Relaxed structures: NaBiTe2

The amount of Mg in NaBiTe2 was varied, by putting it in place of one Na atom in cells of 32 and 16 atoms. In each cell the atoms and the lattice relaxed.

Mg substituting for Na in NaBiTe2 (R3m), 12.5% Mg, relaxed in PBEsol (GPAW):
{"group": "R3m", "cell": {"a": 10.464, "c": 39.153}, "sites": [["Bi", "3a", 0, 0, 0.003], ["Bi", "3a", 0, 0, 0.501], ["Bi", "9b", 0.1713, 0.3426, 0.33], ["Bi", "9b", 0.1724, 0.3448, 0.8297], ["Mg", "3a", 0, 0, 0.2464], ["Na", "3a", 0, 0, 0.7454], ["Na", "9b", 0.1677, 0.3355, 0.069], ["Na", "9b", 0.1697, 0.3393, 0.5702], ["Te", "3a", 0, 0, 0.0752], ["Te", "3a", 0, 0, 0.3191], ["Te", "3a", 0, 0, 0.5731], ["Te", "3a", 0, 0, 0.8269], ["Te", "9b", 0.1676, 0.3351, 0.4019], ["Te", "9b", 0.1704, 0.3407, 0.1495], ["Te", "9b", 0.1705, 0.3409, 0.6505], ["Te", "9b", 0.1806, 0.3613, 0.9027]]}

Mg substituting for Na in NaBiTe2 (R3m), 25% Mg, relaxed in PBEsol (GPAW):
{"group": "R3m", "cell": {"a": 10.231, "c": 19.533}, "sites": [["Bi", "3a", 0, 0, 0.04], ["Bi", "9b", 0.0289, 0.5144, 0.977], ["Mg", "3a", 0, 0, 0.49], ["Na", "9b", 0.0125, 0.5062, 0.4737], ["Te", "3a", 0, 0, 0.2072], ["Te", "3a", 0, 0, 0.636], ["Te", "9b", 0.028, 0.514, 0.1251], ["Te", "9b", 0.0455, 0.5228, 0.6331]]}
